Relaxed structures: Sc3NiC4

Films of Sc3NiC4 with (100) faces were cut to different thicknesses. Each has the bulk's composition, and bare surfaces. The in-plane lattice was held at the bulk's, and all atoms relaxed.

Sc3NiC4 (Immm), relaxed in r2SCAN+rVV10:
{"group": "Immm", "cell": {"a": 3.435, "b": 4.346, "c": 11.822}, "sites": [["C", "8l", 0, 0.3324, 0.376], ["Ni", "2c", 0, 0, 0.5], ["Sc", "2a", 0, 0, 0], ["Sc", "4j", 0, 0.5, 0.1875]]}

The (100) surface of Sc3NiC4 (Immm), 3.4 Å film, relaxed in r2SCAN:
16
Lattice="11.8449 0 0 0 4.3542 0 0 0 14.7089" pbc="T T F"
Sc 5.922 2.177 5.599
Sc 3.197 0 6.332
Sc 8.648 0 6.332
Ni 5.922 0 7.058
C 4.518 1.487 7.188
C 7.327 1.487 7.188
C 4.518 2.867 7.188
C 7.327 2.867 7.188
C 1.405 0.69 7.521
C 10.44 0.69 7.521
C 1.405 3.665 7.521
C 10.44 3.665 7.521
Ni 0 2.177 7.651
Sc 2.726 2.177 8.377
Sc 9.119 2.177 8.377
Sc 0 0 9.11

The (100) surface of Sc3NiC4 (Immm), 3.4 Å film, relaxed in PBEsol:
16
Lattice="11.7541 0 0 0 4.3244 0 0 0 14.7089" pbc="T T F"
Sc 5.877 2.162 5.627
Sc 3.185 0 6.339
Sc 8.57 0 6.339
Ni 5.877 0 7.083
C 4.495 1.47 7.217
C 7.259 1.47 7.217
C 4.495 2.854 7.217
C 7.259 2.854 7.217
C 1.382 0.692 7.492
C 10.372 0.692 7.492
C 1.382 3.632 7.492
C 10.372 3.632 7.492
Ni 0 2.162 7.625
Sc 2.693 2.162 8.37
Sc 9.062 2.162 8.37
Sc 0 0 9.082

The (100) surface of Sc3NiC4 (Immm), 3.4 Å film, relaxed in r2SCAN+rVV10:
16
Lattice="11.8203 0 0 0 4.3472 0 0 0 14.7089" pbc="T T F"
Sc 5.91 2.174 5.595
Sc 3.188 0 6.328
Sc 8.632 0 6.328
Ni 5.91 0 7.06
C 4.511 1.484 7.191
C 7.31 1.484 7.191
C 4.511 2.863 7.191
C 7.31 2.863 7.191
C 1.4 0.69 7.518
C 10.421 0.69 7.518
C 1.4 3.658 7.518
C 10.421 3.658 7.518
Ni 0 2.174 7.649
Sc 2.722 2.174 8.381
Sc 9.098 2.174 8.381
Sc 0 0 9.114

The (100) surface of Sc3NiC4 (Immm), 5.1 Å film, relaxed in r2SCAN:
24
Lattice="11.8449 0 0 0 4.3542 0 0 0 16.4178" pbc="T T F"
Sc 3.644 0 6.539
Sc 8.201 0 6.539
C 1.485 0.67 6.595
C 10.36 0.67 6.595
Ni 0 2.177 6.561
Sc 5.922 2.177 6.618
C 1.485 3.684 6.595
C 10.36 3.684 6.595
Sc 0 0 8.209
Ni 5.922 0 8.209
C 4.434 1.417 8.209
C 7.411 1.417 8.209
Sc 2.206 2.177 8.209
Sc 9.639 2.177 8.209
C 4.434 2.937 8.209
C 7.411 2.937 8.209
C 1.485 0.67 9.823
C 10.36 0.67 9.823
Sc 5.922 2.177 9.8
C 1.485 3.684 9.823
C 10.36 3.684 9.823
Sc 3.644 0 9.879
Sc 8.201 0 9.879
Ni 0 2.177 9.857

The (100) surface of Sc3NiC4 (Immm), 5.1 Å film, relaxed in PBEsol:
24
Lattice="11.7541 0 0 0 4.3244 0 0 0 16.4178" pbc="T T F"
Sc 3.605 0 6.558
Sc 8.149 0 6.558
C 1.454 0.674 6.601
C 10.3 0.674 6.601
Ni 0 2.162 6.564
Sc 5.877 2.162 6.62
C 1.454 3.65 6.601
C 10.3 3.65 6.601
Sc 0 0 8.209
Ni 5.877 0 8.209
C 4.408 1.409 8.209
C 7.346 1.409 8.209
Sc 2.179 2.162 8.209
Sc 9.576 2.162 8.209
C 4.408 2.916 8.209
C 7.346 2.916 8.209
C 1.454 0.674 9.817
C 10.3 0.674 9.817
Sc 5.877 2.162 9.798
C 1.454 3.65 9.817
C 10.3 3.65 9.817
Sc 3.605 0 9.859
Sc 8.149 0 9.859
Ni 0 2.162 9.854

The (100) surface of Sc3NiC4 (Immm), 5.1 Å film, relaxed in r2SCAN+rVV10:
24
Lattice="11.8203 0 0 0 4.3472 0 0 0 16.4178" pbc="T T F"
Sc 3.637 0 6.536
Sc 8.183 0 6.536
C 1.48 0.67 6.595
C 10.341 0.67 6.595
Ni 0 2.174 6.563
Sc 5.91 2.174 6.616
C 1.48 3.677 6.595
C 10.341 3.677 6.595
Sc 0 0 8.209
Ni 5.91 0 8.209
C 4.426 1.413 8.209
C 7.394 1.413 8.209
Sc 2.202 2.174 8.209
Sc 9.618 2.174 8.209
C 4.426 2.934 8.209
C 7.394 2.934 8.209
C 1.48 0.67 9.823
C 10.341 0.67 9.823
Sc 5.91 2.174 9.801
C 1.48 3.677 9.823
C 10.341 3.677 9.823
Sc 3.637 0 9.882
Sc 8.183 0 9.882
Ni 0 2.174 9.855

The (100) surface of Sc3NiC4 (Immm), 6.8 Å film, relaxed in r2SCAN:
32
Lattice="11.8449 0 0 0 4.3542 0 0 0 18.1267" pbc="T T F"
Sc 5.922 2.177 6.437
Sc 3.562 0 6.475
Sc 8.283 0 6.475
C 1.418 0.669 6.735
C 10.426 0.669 6.735
Ni 0 2.177 6.735
C 1.418 3.685 6.735
C 10.426 3.685 6.735
C 4.427 1.433 8.008
C 7.418 1.433 8.008
C 4.427 2.921 8.008
C 7.418 2.921 8.008
Ni 5.922 0 8.056
Sc 2.208 2.177 8.233
Sc 9.637 2.177 8.233
Sc 0 0 8.464
Sc 5.922 2.177 9.662
Sc 3.714 0 9.894
Sc 8.131 0 9.894
C 1.496 0.744 10.118
C 10.349 0.744 10.118
Ni 0 2.177 10.071
C 1.496 3.61 10.118
C 10.349 3.61 10.118
Ni 5.922 0 11.391
C 4.504 1.508 11.391
C 7.341 1.508 11.391
C 4.504 2.846 11.391
C 7.341 2.846 11.391
Sc 0 0 11.69
Sc 2.361 2.177 11.651
Sc 9.484 2.177 11.651

The (100) surface of Sc3NiC4 (Immm), 6.8 Å film, relaxed in PBEsol:
32
Lattice="11.7541 0 0 0 4.3244 0 0 0 18.1267" pbc="T T F"
Sc 5.877 2.162 6.431
Sc 3.516 0 6.493
Sc 8.238 0 6.493
C 1.384 0.673 6.76
C 10.37 0.673 6.76
Ni 0 2.162 6.754
C 1.384 3.651 6.76
C 10.37 3.651 6.76
Ni 5.877 0 8.022
C 4.398 1.423 8.009
C 7.356 1.423 8.009
C 4.398 2.902 8.009
C 7.356 2.902 8.009
Sc 2.186 2.162 8.248
Sc 9.568 2.162 8.248
Sc 0 0 8.484
Sc 5.877 2.162 9.643
Sc 3.691 0 9.879
Sc 8.063 0 9.879
C 1.479 0.74 10.118
C 10.275 0.74 10.118
Ni 0 2.162 10.104
C 1.479 3.585 10.118
C 10.275 3.585 10.118
Ni 5.877 0 11.373
C 4.493 1.489 11.367
C 7.261 1.489 11.367
C 4.493 2.835 11.367
C 7.261 2.835 11.367
Sc 2.361 2.162 11.634
Sc 9.393 2.162 11.634
Sc 0 0 11.695

The (100) surface of Sc3NiC4 (Immm), 6.8 Å film, relaxed in r2SCAN+rVV10:
32
Lattice="11.8203 0 0 0 4.3472 0 0 0 18.1267" pbc="T T F"
Sc 5.91 2.174 6.437
Sc 3.555 0 6.474
Sc 8.265 0 6.474
C 1.414 0.669 6.736
C 10.406 0.669 6.736
Ni 0 2.174 6.738
C 1.414 3.678 6.736
C 10.406 3.678 6.736
C 4.419 1.429 8.013
C 7.402 1.429 8.013
C 4.419 2.919 8.013
C 7.402 2.919 8.013
Ni 5.91 0 8.059
Sc 2.204 2.174 8.235
Sc 9.616 2.174 8.235
Sc 0 0 8.465
Sc 5.91 2.174 9.662
Sc 3.706 0 9.891
Sc 8.114 0 9.891
C 1.491 0.745 10.114
C 10.329 0.745 10.114
Ni 0 2.174 10.067
C 1.491 3.602 10.114
C 10.329 3.602 10.114
Ni 5.91 0 11.389
C 4.496 1.504 11.391
C 7.324 1.504 11.391
C 4.496 2.843 11.391
C 7.324 2.843 11.391
Sc 0 0 11.69
Sc 2.355 2.174 11.653
Sc 9.465 2.174 11.653

The (100) surface of Sc3NiC4 (Immm), 8.5 Å film, relaxed in r2SCAN:
40
Lattice="11.8449 0 0 0 4.3542 0 0 0 19.8357" pbc="T T F"
Sc 3.65 0 6.529
Sc 8.195 0 6.529
C 1.472 0.667 6.622
C 10.373 0.667 6.622
Ni 0 2.177 6.614
Sc 5.922 2.177 6.554
C 1.472 3.687 6.622
C 10.373 3.687 6.622
C 4.452 1.432 8.122
C 7.393 1.432 8.122
C 4.452 2.923 8.122
C 7.393 2.923 8.122
Ni 5.922 0 8.243
Sc 2.224 2.177 8.169
Sc 9.621 2.177 8.169
Sc 0 0 8.293
Sc 3.709 0 9.918
Sc 8.136 0 9.918
C 1.503 0.731 9.918
C 10.342 0.731 9.918
Ni 0 2.177 9.918
Sc 5.922 2.177 9.918
C 1.503 3.624 9.918
C 10.342 3.624 9.918
Sc 0 0 11.543
Ni 5.922 0 11.592
C 4.452 1.432 11.713
C 7.393 1.432 11.713
Sc 2.224 2.177 11.666
Sc 9.621 2.177 11.666
C 4.452 2.923 11.713
C 7.393 2.923 11.713
C 1.472 0.667 13.214
C 10.373 0.667 13.214
Ni 0 2.177 13.222
C 1.472 3.687 13.214
C 10.373 3.687 13.214
Sc 3.65 0 13.307
Sc 8.195 0 13.307
Sc 5.922 2.177 13.282

The (100) surface of Sc3NiC4 (Immm), 8.5 Å film, relaxed in PBEsol:
40
Lattice="11.7541 0 0 0 4.3244 0 0 0 19.8357" pbc="T T F"
Sc 3.61 0 6.559
Sc 8.144 0 6.559
C 1.441 0.671 6.646
C 10.313 0.671 6.646
Ni 0 2.162 6.641
Sc 5.877 2.162 6.564
C 1.441 3.653 6.646
C 10.313 3.653 6.646
C 4.427 1.421 8.141
C 7.327 1.421 8.141
C 4.427 2.904 8.141
C 7.327 2.904 8.141
Ni 5.877 0 8.221
Sc 2.208 2.162 8.186
Sc 9.547 2.162 8.186
Sc 0 0 8.308
Sc 3.685 0 9.918
Sc 8.069 0 9.918
C 1.489 0.729 9.918
C 10.265 0.729 9.918
Ni 0 2.162 9.918
Sc 5.877 2.162 9.918
C 1.489 3.596 9.918
C 10.265 3.596 9.918
Sc 0 0 11.527
Ni 5.877 0 11.614
Sc 2.208 2.162 11.649
Sc 9.547 2.162 11.649
C 4.427 1.421 11.694
C 7.327 1.421 11.694
C 4.427 2.904 11.694
C 7.327 2.904 11.694
C 1.441 0.671 13.189
C 10.313 0.671 13.189
Ni 0 2.162 13.195
C 1.441 3.653 13.189
C 10.313 3.653 13.189
Sc 3.61 0 13.277
Sc 8.144 0 13.277
Sc 5.877 2.162 13.272

The (100) surface of Sc3NiC4 (Immm), 8.5 Å film, relaxed in r2SCAN+rVV10:
40
Lattice="11.8203 0 0 0 4.3472 0 0 0 19.8357" pbc="T T F"
Sc 3.643 0 6.53
Sc 8.177 0 6.53
C 1.467 0.667 6.625
C 10.354 0.667 6.625
Ni 0 2.174 6.619
Sc 5.91 2.174 6.556
C 1.467 3.68 6.625
C 10.354 3.68 6.625
C 4.443 1.428 8.127
C 7.377 1.428 8.127
C 4.443 2.92 8.127
C 7.377 2.92 8.127
Ni 5.91 0 8.248
Sc 2.22 2.174 8.173
Sc 9.6 2.174 8.173
Sc 0 0 8.297
Sc 3.701 0 9.918
Sc 8.119 0 9.918
C 1.5 0.732 9.918
C 10.321 0.732 9.918
Ni 0 2.174 9.918
Sc 5.91 2.174 9.918
C 1.5 3.616 9.918
C 10.321 3.616 9.918
Sc 0 0 11.538
Ni 5.91 0 11.588
C 4.443 1.428 11.709
C 7.377 1.428 11.709
Sc 2.22 2.174 11.663
Sc 9.6 2.174 11.663
C 4.443 2.92 11.709
C 7.377 2.92 11.709
C 1.467 0.667 13.211
C 10.354 0.667 13.211
Ni 0 2.174 13.217
C 1.467 3.68 13.211
C 10.354 3.68 13.211
Sc 3.643 0 13.305
Sc 8.177 0 13.305
Sc 5.91 2.174 13.28
